Relaxed structures: Sr2Cu3O4Br2

The amount of N in Sr2Cu3O4Br2 was varied, by putting it in place of one O atom in cells of 22 and 11 atoms. In each cell the atoms and the lattice relaxed.

Sr2Cu3O4Br2 (I4/mmm), spin-polarized, relaxed in PBEsol (Quantum ESPRESSO):
{"group": "I4/mmm", "cell": {"a": 5.446, "c": 13.288}, "sites": [["Br", "4d", 0, 0.5, 0.25], ["Cu", "2a", 0, 0, 0], ["Cu", "4c", 0, 0.5, 0], ["O", "8h", 0.2497, 0.2497, 0.5], ["Sr", "4e", 0, 0, 0.3687]]}

N substituting for O in Sr2Cu3O4Br2 (I4/mmm), 12.5% N, spin-polarized, relaxed in PBEsol (Quantum ESPRESSO):
22
Lattice="0 0 7.6103 0 -7.7604 0 6.6906 -3.8802 0" pbc="T T T"
Cu 0 -7.758 0
Sr 4.918 -7.76 0
O 0 -5.846 0
Sr 1.773 -3.88 0
N 0 -1.827 0
Br 3.377 -9.718 1.914
O 0 -7.744 1.868
Cu 0 -5.804 1.908
Br 3.313 -5.838 1.914
O 0 -3.882 1.871
Cu 0 -1.958 1.858
Sr 1.752 -7.789 3.805
O 0 -5.835 3.805
Cu 0 -3.873 3.805
Sr 4.938 -3.909 3.805
O 0 -1.919 3.805
Br 3.377 -9.718 5.696
O 0 -7.744 5.742
Cu 0 -5.804 5.702
Br 3.313 -5.838 5.696
O 0 -3.882 5.739
Cu 0 -1.958 5.752

N substituting for O in Sr2Cu3O4Br2 (I4/mmm), 25% N, spin-polarized, relaxed in PBEsol (Quantum ESPRESSO):
11
Lattice="0 -3.8957 -3.7719 0 -3.8957 3.7719 -6.755 0 -3.7719" pbc="T T T"
Sr -4.97 -3.924 -3.772
Br -3.377 -5.879 -1.886
O 0 -3.881 -1.895
Br -3.377 -1.983 -1.886
Cu 0 -1.949 -1.839
Cu 0 -7.789 0
O 0 -5.853 0
Sr -1.785 -3.924 0
N 0 -1.842 0
Cu 0 -1.949 1.839
O 0 -3.881 1.895
